Computed properties of HfZrTi2V2Ru2 (P-4m2)

HfZrTi2V2Ru2 was derived from ZrTiMnRu (F-43m) by replacing 50% of the Zr by Hf in an ordered pattern, then replacing Mn by V.

We optimised the atoms and lattice with plane-wave PBEsol in our DFT code, keeping the symmetry. For comparison we relaxed it with the machine-learned potential SevenNet-l3i5 and r2SCAN (our DFT code).

Computing times, on virtual CPUs of a shared AMD EPYC server
Method | k-points | One run
PBEsol (our DFT code) | 8×8×6 | 1.8 min on 1 CPU
r2SCAN (our DFT code) | 8×8×6 | 1.8 min on 1 CPU
SevenNet-l3i5 | n/a | under 1 s on 1 CPU
PBEsol+DMFT (w2dynamics) | 10×10×6 | not given
One run is the wall time to compute the 8-atom cell from scratch, at fixed geometry with those k-points, plus any analysis of its bands, orbitals and charges, which differs between methods. DMFT's k-points and times are for primitive cells, which can have fewer atoms, and one run covers its bands and all the iterations of its loop.

The density of states is a broadened average over interpolated bands, and can be 20% or more from the value at the Fermi level itself. Bulk HfZrTi2V2Ru2 was computed with parallel spins. At its relaxed geometry under PBEsol, the lower of two antiparallel starts ends about 25 meV per magnetic atom lower, so the moment, gap and stability given are not the ground state's.

Tetragonal, P-4m2 (No. 115), with a = 4.472 Å, c = 6.322 Å
Ti 1d (0, 0, 1/2), 1b (1/2, 1/2, 0)
V 2g (0, 1/2, 0.251)
Hf 1a (0, 0, 0)
Zr 1c (1/2, 1/2, 1/2)
Ru 2g (1/2, 0, 0.248)

At 0 K, PBEsol finds no imaginary vibration at the zone centre, though SevenNet-l3i5 finds almost no stiffness against one strain.

Formation energy (eV/atom): PBEsol gives −0.236, SevenNet-l3i5 gives −0.317
Spin moment per atom (μB): PBEsol gives 0.54, r2SCAN gives 0.69
Volume per atom (Å³): PBEsol gives 15.81, SevenNet-l3i5 gives 16.48
Bulk modulus (GPa): PBEsol gives 150
Density of states at E_F (states/eV per atom): PBEsol gives 1.20, r2SCAN gives 0.64
Shear modulus (GPa): PBEsol gives 64

It has no band gap in PBEsol, and the states at the Fermi level are mainly V d and Ti d. r2SCAN-L in the program VASP has no result, as it failed a test of convergence. The hybrid HSE03 in our DFT code has no result, as its electronic state failed the program's own checks. Dynamical mean-field theory (PBEsol+DMFT in w2dynamics; U = 4.7 eV and J = 0.62 eV on Ru d; U = 3.7 eV and J = 0.57 eV on Ti d; U = 4.9 eV and J = 0.64 eV on V d) describes the paramagnet at 600 K. Such results depend on U and J. The paramagnet is a bad metal, in which d electrons of V scatter too strongly to form quasiparticles, so it has no mass enhancement. It has unscreened d moments of up to 2.0 μB.